Tetragonal LiMgAs from first principles

This crystal was modelled from LiMgSb (P4/nmm; itself made from MgAgSb by substitution) by replacing Sb by As.

How was it computed?
The geometry is from PBEsol (our DFT code, 420 eV cutoff) under symmetry constraints. Values from the machine-learned potential PET-OMat-S and PBE+D3(BJ) (VASP) follow a separate relaxation.

Computing times, on virtual CPUs of a shared Intel Xeon (Granite Rapids) server
Method | k-points | One run
PBEsol (our DFT code) | 9×9×5 | 25 s on 1 CPU
PBE+D3(BJ) (VASP) | 9×9×5 | not given
HSE06+D3(BJ) (VASP) | 5×5×3 | not given
PET-OMat-S | n/a | under 1 s on 1 CPU
One run is the wall time to compute the 6-atom cell from scratch, at fixed geometry with those k-points, plus any analysis of its bands, orbitals and charges, which differs between methods.

Where are the atoms?
The crystal is tetragonal (P4/nmm). Its primitive cell in extended XYZ format, in Å:
6
Lattice="3.9261 0 0 0 3.9261 0 0 0 6.6953" pbc="T T T"
Li 0 0 0
Li 1.963 1.963 0
Mg 0 1.963 4.342
Mg 1.963 0 2.353
As 0 1.963 1.69
As 1.963 0 5.006

What does the calculation predict?
Property | PBEsol | PET-OMat-S | PBE+D3(BJ)
Formation energy (eV/atom) | −0.677 | −0.676 | −0.727
Volume per atom (Å³) | 17.20 | 17.62 | 16.61
Bulk modulus (GPa) | 53 | 52 | n/a
Shear modulus (GPa) | 39 | 39 | n/a
Highest TO phonon at Γ (cm⁻¹) | 421 | 411 | n/a

It has no band gap in PBEsol.

What has been measured?
A sample of this composition has been made, with a cell that fits F-43m (Beleanu et al., 2011).

What is known of its stability?
At 0 K, PBEsol finds no imaginary vibration at the zone centre.